Relaxed structures: Ti2CuAg3

Biaxial strain was applied to Ti2CuAg3 in the (11-20) plane. Positive strain is tensile. The atoms and the rest of the lattice relaxed, so that the only stress is the imposed one.

Ti2CuAg3 (P-6m2), relaxed in TM (VASP):
{"group": "P-6m2", "cell": {"a": 4.53, "c": 5.322}, "sites": [["Ag", "1c", "1/3", "2/3", 0], ["Ag", "1d", "1/3", "2/3", 0.5], ["Ag", "1e", "2/3", "1/3", 0], ["Cu", "1f", "2/3", "1/3", 0.5], ["Ti", "2g", 0, 0, 0.2572]]}

Ti2CuAg3 (P-6m2), relaxed in HSE03 (our DFT code):
{"group": "P-6m2", "cell": {"a": 4.601, "c": 5.311}, "sites": [["Ag", "1c", "1/3", "2/3", 0], ["Ag", "1d", "1/3", "2/3", 0.5], ["Ag", "1e", "2/3", "1/3", 0], ["Cu", "1f", "2/3", "1/3", 0.5], ["Ti", "2g", 0, 0, 0.2609]]}

Ti2CuAg3 (P-6m2), relaxed in vdW-DF-cx (SIESTA):
{"group": "P-6m2", "cell": {"a": 4.531, "c": 5.296}, "sites": [["Ag", "1c", "1/3", "2/3", 0], ["Ag", "1d", "1/3", "2/3", 0.5], ["Ag", "1e", "2/3", "1/3", 0], ["Cu", "1f", "2/3", "1/3", 0.5], ["Ti", "2g", 0, 0, 0.2583]]}

Ti2CuAg3 (P-6m2), -1.5% biaxial strain in the (11-20) plane, relaxed in r2SCAN (our DFT code):
{"group": "Amm2", "cell": {"a": 5.246, "b": 4.612, "c": 7.776}, "sites": [["Ag", "2a", 0, 0, 0.3344], ["Ag", "2b", 0.5, 0, 0.3305], ["Ag", "2b", 0.5, 0, 0.6671], ["Cu", "2a", 0, 0, 0.6697], ["Ti", "4c", 0.2396, 0, 0.9992]]}

Ti2CuAg3 (P-6m2), -1.5% biaxial strain in the (11-20) plane, relaxed in PBEsol (our DFT code):
{"group": "Amm2", "cell": {"a": 5.212, "b": 4.569, "c": 7.704}, "sites": [["Ag", "2a", 0, 0, 0.3343], ["Ag", "2b", 0.5, 0, 0.3305], ["Ag", "2b", 0.5, 0, 0.6671], ["Cu", "2a", 0, 0, 0.6698], ["Ti", "4c", 0.2422, 0, 0.9992]]}

Ti2CuAg3 (P-6m2), -1.5% biaxial strain in the (11-20) plane, relaxed in TM (VASP):
{"group": "Amm2", "cell": {"a": 5.241, "b": 4.58, "c": 7.728}, "sites": [["Ag", "2a", 0, 0, 0.334], ["Ag", "2b", 0.5, 0, 0.331], ["Ag", "2b", 0.5, 0, 0.6673], ["Cu", "2a", 0, 0, 0.6691], ["Ti", "4c", 0.2425, 0, 0.9993]]}

Ti2CuAg3 (P-6m2), -1.5% biaxial strain in the (11-20) plane, relaxed in HSE06 (our DFT code):
{"group": "Amm2", "cell": {"a": 5.219, "b": 4.651, "c": 7.847}, "sites": [["Ag", "2a", 0, 0, 0.3344], ["Ag", "2b", 0.5, 0, 0.3305], ["Ag", "2b", 0.5, 0, 0.6669], ["Cu", "2a", 0, 0, 0.6697], ["Ti", "4c", 0.24, 0, 0.9993]]}

Ti2CuAg3 (P-6m2), -1.5% biaxial strain in the (11-20) plane, relaxed in HSE03 (our DFT code):
{"group": "Amm2", "cell": {"a": 5.23, "b": 4.653, "c": 7.849}, "sites": [["Ag", "2a", 0, 0, 0.3344], ["Ag", "2b", 0.5, 0, 0.3305], ["Ag", "2b", 0.5, 0, 0.6669], ["Cu", "2a", 0, 0, 0.6697], ["Ti", "4c", 0.2404, 0, 0.9993]]}

Ti2CuAg3 (P-6m2), -1.5% biaxial strain in the (11-20) plane, relaxed in vdW-DF-cx (SIESTA):
{"group": "Amm2", "cell": {"a": 5.217, "b": 4.583, "c": 7.73}, "sites": [["Ag", "2a", 0, 0, 0.3343], ["Ag", "2b", 0.5, 0, 0.3305], ["Ag", "2b", 0.5, 0, 0.667], ["Cu", "2a", 0, 0, 0.6697], ["Ti", "4c", 0.2426, 0, 0.9993]]}

Ti2CuAg3 (P-6m2), -0.75% biaxial strain in the (11-20) plane, relaxed in r2SCAN (our DFT code):
{"group": "Amm2", "cell": {"a": 5.286, "b": 4.585, "c": 7.835}, "sites": [["Ag", "2a", 0, 0, 0.3339], ["Ag", "2b", 0.5, 0, 0.3319], ["Ag", "2b", 0.5, 0, 0.6669], ["Cu", "2a", 0, 0, 0.6682], ["Ti", "4c", 0.2392, 0, 0.9996]]}

Ti2CuAg3 (P-6m2), -0.75% biaxial strain in the (11-20) plane, relaxed in PBEsol (our DFT code):
{"group": "Amm2", "cell": {"a": 5.251, "b": 4.543, "c": 7.762}, "sites": [["Ag", "2a", 0, 0, 0.3338], ["Ag", "2b", 0.5, 0, 0.3319], ["Ag", "2b", 0.5, 0, 0.6669], ["Cu", "2a", 0, 0, 0.6683], ["Ti", "4c", 0.242, 0, 0.9996]]}

Ti2CuAg3 (P-6m2), -0.75% biaxial strain in the (11-20) plane, relaxed in TM (VASP):
{"group": "Amm2", "cell": {"a": 5.281, "b": 4.554, "c": 7.787}, "sites": [["Ag", "2a", 0, 0, 0.3336], ["Ag", "2b", 0.5, 0, 0.3323], ["Ag", "2b", 0.5, 0, 0.6671], ["Cu", "2a", 0, 0, 0.6677], ["Ti", "4c", 0.2428, 0, 0.9997]]}

Ti2CuAg3 (P-6m2), -0.75% biaxial strain in the (11-20) plane, relaxed in HSE06 (our DFT code):
{"group": "Amm2", "cell": {"a": 5.259, "b": 4.626, "c": 7.907}, "sites": [["Ag", "2a", 0, 0, 0.3339], ["Ag", "2b", 0.5, 0, 0.3319], ["Ag", "2b", 0.5, 0, 0.6668], ["Cu", "2a", 0, 0, 0.6682], ["Ti", "4c", 0.2393, 0, 0.9996]]}

Ti2CuAg3 (P-6m2), -0.75% biaxial strain in the (11-20) plane, relaxed in HSE03 (our DFT code):
{"group": "Amm2", "cell": {"a": 5.27, "b": 4.628, "c": 7.909}, "sites": [["Ag", "2a", 0, 0, 0.3339], ["Ag", "2b", 0.5, 0, 0.3319], ["Ag", "2b", 0.5, 0, 0.6668], ["Cu", "2a", 0, 0, 0.6682], ["Ti", "4c", 0.2398, 0, 0.9996]]}

Ti2CuAg3 (P-6m2), -0.75% biaxial strain in the (11-20) plane, relaxed in vdW-DF-cx (SIESTA):
{"group": "Amm2", "cell": {"a": 5.257, "b": 4.557, "c": 7.789}, "sites": [["Ag", "2a", 0, 0, 0.3338], ["Ag", "2b", 0.5, 0, 0.332], ["Ag", "2b", 0.5, 0, 0.6668], ["Cu", "2a", 0, 0, 0.6682], ["Ti", "4c", 0.2422, 0, 0.9996]]}

Ti2CuAg3 (P-6m2), +0.75% biaxial strain in the (11-20) plane, relaxed in r2SCAN (our DFT code):
{"group": "Amm2", "cell": {"a": 5.366, "b": 4.528, "c": 7.954}, "sites": [["Ag", "2a", 0, 0, 0.6672], ["Ag", "2b", 0.5, 0, 0.3335], ["Ag", "2b", 0.5, 0, 0.6652], ["Cu", "2a", 0, 0, 0.3351], ["Ti", "4c", 0.2382, 0, 0.9995]]}

Ti2CuAg3 (P-6m2), +0.75% biaxial strain in the (11-20) plane, relaxed in PBEsol (our DFT code):
{"group": "Amm2", "cell": {"a": 5.331, "b": 4.487, "c": 7.88}, "sites": [["Ag", "2a", 0, 0, 0.6671], ["Ag", "2b", 0.5, 0, 0.3336], ["Ag", "2b", 0.5, 0, 0.6652], ["Cu", "2a", 0, 0, 0.3351], ["Ti", "4c", 0.2413, 0, 0.9995]]}

Ti2CuAg3 (P-6m2), +0.75% biaxial strain in the (11-20) plane, relaxed in TM (VASP):
{"group": "Amm2", "cell": {"a": 5.361, "b": 4.503, "c": 7.904}, "sites": [["Ag", "2a", 0, 0, 0.6669], ["Ag", "2b", 0.5, 0, 0.3338], ["Ag", "2b", 0.5, 0, 0.6656], ["Cu", "2a", 0, 0, 0.3344], ["Ti", "4c", 0.2419, 0, 0.9997]]}

Ti2CuAg3 (P-6m2), +0.75% biaxial strain in the (11-20) plane, relaxed in HSE06 (our DFT code):
{"group": "Amm2", "cell": {"a": 5.338, "b": 4.571, "c": 8.027}, "sites": [["Ag", "2a", 0, 0, 0.6672], ["Ag", "2b", 0.5, 0, 0.3334], ["Ag", "2b", 0.5, 0, 0.6651], ["Cu", "2a", 0, 0, 0.335], ["Ti", "4c", 0.2375, 0, 0.9996]]}

Ti2CuAg3 (P-6m2), +0.75% biaxial strain in the (11-20) plane, relaxed in HSE03 (our DFT code):
{"group": "Amm2", "cell": {"a": 5.35, "b": 4.572, "c": 8.028}, "sites": [["Ag", "2a", 0, 0, 0.6672], ["Ag", "2b", 0.5, 0, 0.3335], ["Ag", "2b", 0.5, 0, 0.6651], ["Cu", "2a", 0, 0, 0.335], ["Ti", "4c", 0.2381, 0, 0.9996]]}

Ti2CuAg3 (P-6m2), +0.75% biaxial strain in the (11-20) plane, relaxed in vdW-DF-cx (SIESTA):
{"group": "Amm2", "cell": {"a": 5.337, "b": 4.503, "c": 7.906}, "sites": [["Ag", "2a", 0, 0, 0.6671], ["Ag", "2b", 0.5, 0, 0.3336], ["Ag", "2b", 0.5, 0, 0.6652], ["Cu", "2a", 0, 0, 0.3349], ["Ti", "4c", 0.2416, 0, 0.9996]]}

Ti2CuAg3 (P-6m2), +1.5% biaxial strain in the (11-20) plane, relaxed in r2SCAN (our DFT code):
{"group": "Amm2", "cell": {"a": 5.406, "b": 4.496, "c": 8.013}, "sites": [["Ag", "2a", 0, 0, 0.6678], ["Ag", "2b", 0.5, 0, 0.3338], ["Ag", "2b", 0.5, 0, 0.6636], ["Cu", "2a", 0, 0, 0.3369], ["Ti", "4c", 0.2376, 0, 0.999]]}

Ti2CuAg3 (P-6m2), +1.5% biaxial strain in the (11-20) plane, relaxed in PBEsol (our DFT code):
{"group": "Amm2", "cell": {"a": 5.371, "b": 4.456, "c": 7.938}, "sites": [["Ag", "2a", 0, 0, 0.6676], ["Ag", "2b", 0.5, 0, 0.3338], ["Ag", "2b", 0.5, 0, 0.6636], ["Cu", "2a", 0, 0, 0.337], ["Ti", "4c", 0.2408, 0, 0.999]]}

Ti2CuAg3 (P-6m2), +1.5% biaxial strain in the (11-20) plane, relaxed in optB88-vdW (VASP):
{"group": "Amm2", "cell": {"a": 5.43, "b": 4.518, "c": 8.059}, "sites": [["Ag", "2a", 0, 0, 0.6679], ["Ag", "2b", 0.5, 0, 0.3337], ["Ag", "2b", 0.5, 0, 0.6633], ["Cu", "2a", 0, 0, 0.3373], ["Ti", "4c", 0.2385, 0, 0.9989]]}

Ti2CuAg3 (P-6m2), +1.5% biaxial strain in the (11-20) plane, relaxed in HSE06 (our DFT code):
{"group": "Amm2", "cell": {"a": 5.378, "b": 4.539, "c": 8.086}, "sites": [["Ag", "2a", 0, 0, 0.6679], ["Ag", "2b", 0.5, 0, 0.3335], ["Ag", "2b", 0.5, 0, 0.6634], ["Cu", "2a", 0, 0, 0.3368], ["Ti", "4c", 0.2356, 0, 0.9992]]}

Ti2CuAg3 (P-6m2), +1.5% biaxial strain in the (11-20) plane, relaxed in HSE03 (our DFT code):
{"group": "Amm2", "cell": {"a": 5.39, "b": 4.539, "c": 8.088}, "sites": [["Ag", "2a", 0, 0, 0.6678], ["Ag", "2b", 0.5, 0, 0.3336], ["Ag", "2b", 0.5, 0, 0.6635], ["Cu", "2a", 0, 0, 0.3369], ["Ti", "4c", 0.2366, 0, 0.9991]]}

Ti2CuAg3 (P-6m2), +1.5% biaxial strain in the (11-20) plane, relaxed in vdW-DF-cx (SIESTA):
{"group": "Amm2", "cell": {"a": 5.376, "b": 4.474, "c": 7.965}, "sites": [["Ag", "2a", 0, 0, 0.6678], ["Ag", "2b", 0.5, 0, 0.3336], ["Ag", "2b", 0.5, 0, 0.6636], ["Cu", "2a", 0, 0, 0.3368], ["Ti", "4c", 0.2412, 0, 0.9991]]}

Ti2CuAg3 (P-6m2), +1.5% biaxial strain in the (11-20) plane, other dimensions held, relaxed in r2SCAN (our DFT code):
{"group": "Amm2", "cell": {"a": 5.406, "b": 4.558, "c": 8.013}, "sites": [["Ag", "2a", 0, 0, 0.6673], ["Ag", "2b", 0.5, 0, 0.3335], ["Ag", "2b", 0.5, 0, 0.665], ["Cu", "2a", 0, 0, 0.3352], ["Ti", "4c", 0.2377, 0, 0.9995]]}

Ti2CuAg3 (P-6m2), +1.5% biaxial strain in the (11-20) plane, other dimensions held, relaxed in PBEsol (our DFT code):
{"group": "Amm2", "cell": {"a": 5.371, "b": 4.516, "c": 7.938}, "sites": [["Ag", "2a", 0, 0, 0.6672], ["Ag", "2b", 0.5, 0, 0.3336], ["Ag", "2b", 0.5, 0, 0.665], ["Cu", "2a", 0, 0, 0.3353], ["Ti", "4c", 0.241, 0, 0.9995]]}

Ti2CuAg3 (P-6m2), +1.5% biaxial strain in the (11-20) plane, other dimensions held, relaxed in TM (VASP):
{"group": "Amm2", "cell": {"a": 5.401, "b": 4.53, "c": 7.963}, "sites": [["Ag", "2a", 0, 0, 0.6669], ["Ag", "2b", 0.5, 0, 0.3338], ["Ag", "2b", 0.5, 0, 0.6654], ["Cu", "2a", 0, 0, 0.3345], ["Ti", "4c", 0.242, 0, 0.9997]]}

Ti2CuAg3 (P-6m2), +1.5% biaxial strain in the (11-20) plane, other dimensions held, relaxed in HSE06 (our DFT code):
{"group": "Amm2", "cell": {"a": 5.378, "b": 4.6, "c": 8.086}, "sites": [["Ag", "2a", 0, 0, 0.6673], ["Ag", "2b", 0.5, 0, 0.3334], ["Ag", "2b", 0.5, 0, 0.6649], ["Cu", "2a", 0, 0, 0.3352], ["Ti", "4c", 0.2355, 0, 0.9996]]}

Ti2CuAg3 (P-6m2), +1.5% biaxial strain in the (11-20) plane, other dimensions held, relaxed in HSE03 (our DFT code):
{"group": "Amm2", "cell": {"a": 5.39, "b": 4.601, "c": 8.088}, "sites": [["Ag", "2a", 0, 0, 0.6673], ["Ag", "2b", 0.5, 0, 0.3334], ["Ag", "2b", 0.5, 0, 0.665], ["Cu", "2a", 0, 0, 0.3352], ["Ti", "4c", 0.2366, 0, 0.9995]]}

Ti2CuAg3 (P-6m2), +1.5% biaxial strain in the (11-20) plane, other dimensions held, relaxed in vdW-DF-cx (SIESTA):
{"group": "Amm2", "cell": {"a": 5.376, "b": 4.531, "c": 7.965}, "sites": [["Ag", "2a", 0, 0, 0.6673], ["Ag", "2b", 0.5, 0, 0.3336], ["Ag", "2b", 0.5, 0, 0.6651], ["Cu", "2a", 0, 0, 0.3348], ["Ti", "4c", 0.2414, 0, 0.9996]]}
